Computed properties of VTa3P4 (Pmm2)

VTa3P4 was derived from WMo3P4 (Pmm2; itself made from MoP by substitution) by replacing W by V, then replacing Mo by Ta.

The geometry is from PBE (Quantum ESPRESSO, 70 Ry cutoff) under symmetry constraints. Values from the machine-learned potential PET-OMat-S follow a separate relaxation.

Computing times, on virtual CPUs of a shared server
Method | k-points | One run
PBE (Quantum ESPRESSO) | 11×6×6 | 2.7 min on 8 CPUs
r2SCAN (VASP) | 11×6×6 | not given
PET-OMat-S | n/a | under 1 s on 1 CPU
One run is the wall time to compute the 8-atom cell from scratch, at fixed geometry with those k-points, plus any analysis of its bands, orbitals and charges, which differs between methods.

The density of states is a broadened average over interpolated bands, and can be 20% or more from the value at the Fermi level itself. The formation energy's elemental references include orthorhombic P.

The crystal is orthorhombic (Pmm2). Its primitive cell in POSCAR format:
VTa3P4
1.0
0 0 -3.2854
0 6.5797 0
5.685 0 0
P Ta V
4 3 1
Direct
0.5 0.2452 0.8265
0.5 0.7548 0.8265
0 0.2403 0.3405
0 0.7597 0.3405
0 0 0.0003
0 0.5 0.0013
0.5 0.5 0.4981
0.5 0 0.4998

Property | Method and value
Formation energy (eV/atom) | PBE gives −0.899, PET-OMat-S gives −0.864
Volume per atom (Å³) | PBE gives 15.36, PET-OMat-S gives 15.34
Bulk modulus (GPa) | PET-OMat-S gives 190
Density of states at E_F (states/eV per atom) | PBE gives 0.19

It has no band gap in PBE, and the states at the Fermi level are mainly Ta d and V d.

At 0 K, PET-OMat-S finds no imaginary vibration in a supercell of 16 atoms.